Relaxed structures: CrB4

In CrB4, every Cr atom was replaced by Mo or W. Each began in the structure of CrB4, and the atoms and the lattice relaxed within its symmetry.

WB4 (Immm), held on the lattice of CrB4, relaxed in PBEsol:
{"group": "Immm", "cell": {"a": 2.829, "b": 4.709, "c": 5.463}, "sites": [["B", "8l", 0, 0.1883, 0.3464], ["W", "2a", 0, 0, 0]]}
